Relaxed structures: CaMg3Zn

In CaMg3Zn, every Mg atom was replaced by Al, Cd or In. Each began in the structure of CaMg3Zn, and the atoms and the lattice relaxed within its symmetry.

CaMg3Zn (I4mm), relaxed in PBEsol (our DFT code):
{"group": "I4mm", "cell": {"a": 4.326, "c": 13.089}, "sites": [["Ca", "2a", 0, 0, 0.0007], ["Mg", "2a", 0, 0, 0.6186], ["Mg", "4b", 0, 0.5, 0.2824], ["Zn", "2a", 0, 0, 0.416]]}

CaMg3Zn (I4mm), relaxed in AM05 (VASP):
{"group": "I4mm", "cell": {"a": 4.33, "c": 13.125}, "sites": [["Ca", "2a", 0, 0, 0.0015], ["Mg", "2a", 0, 0, 0.6185], ["Mg", "4b", 0, 0.5, 0.2819], ["Zn", "2a", 0, 0, 0.4162]]}

CaMg3Zn (I4mm), relaxed in BEEF-vdW (VASP):
{"group": "I4mm", "cell": {"a": 4.41, "c": 13.156}, "sites": [["Ca", "2a", 0, 0, 0.0047], ["Mg", "2a", 0, 0, 0.62], ["Mg", "4b", 0, 0.5, 0.2799], ["Zn", "2a", 0, 0, 0.4155]]}

CaAl3Zn (I4mm), relaxed in PBEsol (our DFT code):
{"group": "I4mm", "cell": {"a": 4.138, "c": 11.339}, "sites": [["Al", "2a", 0, 0, 0.6262], ["Al", "4b", 0, 0.5, 0.2738], ["Ca", "2a", 0, 0, 0.0169], ["Zn", "2a", 0, 0, 0.4093]]}

CaAl3Zn (I4mm), relaxed in AM05 (VASP):
{"group": "I4mm", "cell": {"a": 4.134, "c": 11.358}, "sites": [["Al", "2a", 0, 0, 0.6261], ["Al", "4b", 0, 0.5, 0.2736], ["Ca", "2a", 0, 0, 0.0172], ["Zn", "2a", 0, 0, 0.4095]]}

CaAl3Zn (I4mm), relaxed in BEEF-vdW (VASP):
{"group": "I4mm", "cell": {"a": 4.186, "c": 11.5}, "sites": [["Al", "2a", 0, 0, 0.6279], ["Al", "4b", 0, 0.5, 0.272], ["Ca", "2a", 0, 0, 0.0183], ["Zn", "2a", 0, 0, 0.4099]]}

CaCd3Zn (I4mm), unstable to distortion according to a learned potential, relaxed in PBEsol (our DFT code):
{"group": "I4mm", "cell": {"a": 4.283, "c": 12.359}, "sites": [["Ca", "2a", 0, 0, 0.0096], ["Cd", "2a", 0, 0, 0.6212], ["Cd", "4b", 0, 0.5, 0.2778], ["Zn", "2a", 0, 0, 0.4135]]}

CaCd3Zn (I4mm), unstable to distortion according to a learned potential, relaxed in AM05 (VASP):
{"group": "I4mm", "cell": {"a": 4.286, "c": 12.434}, "sites": [["Ca", "2a", 0, 0, 0.0092], ["Cd", "2a", 0, 0, 0.6209], ["Cd", "4b", 0, 0.5, 0.278], ["Zn", "2a", 0, 0, 0.4139]]}

CaCd3Zn (I4mm), unstable to distortion according to a learned potential, relaxed in BEEF-vdW (VASP):
{"group": "I4mm", "cell": {"a": 4.424, "c": 12.896}, "sites": [["Ca", "2a", 0, 0, 0.008], ["Cd", "2a", 0, 0, 0.6204], ["Cd", "4b", 0, 0.5, 0.2782], ["Zn", "2a", 0, 0, 0.4152]]}

CaIn3Zn (I4mm), relaxed in PBEsol (our DFT code):
{"group": "I4mm", "cell": {"a": 4.484, "c": 12.042}, "sites": [["Ca", "2a", 0, 0, 0.0111], ["In", "2a", 0, 0, 0.6208], ["In", "4b", 0, 0.5, 0.2795], ["Zn", "2a", 0, 0, 0.4091]]}

CaIn3Zn (I4mm), relaxed in AM05 (VASP):
{"group": "I4mm", "cell": {"a": 4.488, "c": 12.07}, "sites": [["Ca", "2a", 0, 0, 0.0107], ["In", "2a", 0, 0, 0.6209], ["In", "4b", 0, 0.5, 0.2795], ["Zn", "2a", 0, 0, 0.4094]]}

CaIn3Zn (I4mm), relaxed in BEEF-vdW (VASP):
{"group": "I4mm", "cell": {"a": 4.639, "c": 12.402}, "sites": [["Ca", "2a", 0, 0, 0.0112], ["In", "2a", 0, 0, 0.6209], ["In", "4b", 0, 0.5, 0.2793], ["Zn", "2a", 0, 0, 0.4092]]}

CaAl3Zn (I4mm), held on the lattice of CaMg3Zn, relaxed in r2SCAN (our DFT code):
{"group": "I4mm", "cell": {"a": 4.363, "c": 13.099}, "sites": [["Al", "2a", 0, 0, 0.6407], ["Al", "4b", 0, 0.5, 0.2755], ["Ca", "2a", 0, 0, 0.0053], ["Zn", "2a", 0, 0, 0.4029]]}

CaAl3Zn (I4mm), held on the lattice of CaMg3Zn, relaxed in PBEsol (our DFT code):
{"group": "I4mm", "cell": {"a": 4.326, "c": 13.089}, "sites": [["Al", "2a", 0, 0, 0.6382], ["Al", "4b", 0, 0.5, 0.2761], ["Ca", "2a", 0, 0, 0.0045], ["Zn", "2a", 0, 0, 0.405]]}

CaAl3Zn (I4mm), held on the lattice of CaMg3Zn, relaxed in AM05 (VASP):
{"group": "I4mm", "cell": {"a": 4.33, "c": 13.125}, "sites": [["Al", "2a", 0, 0, 0.638], ["Al", "4b", 0, 0.5, 0.2754], ["Ca", "2a", 0, 0, 0.0064], ["Zn", "2a", 0, 0, 0.4047]]}

CaAl3Zn (I4mm), held on the lattice of CaMg3Zn, relaxed in BEEF-vdW (VASP):
{"group": "I4mm", "cell": {"a": 4.41, "c": 13.156}, "sites": [["Al", "2a", 0, 0, 0.6384], ["Al", "4b", 0, 0.5, 0.2705], ["Ca", "2a", 0, 0, 0.0166], ["Zn", "2a", 0, 0, 0.4039]]}
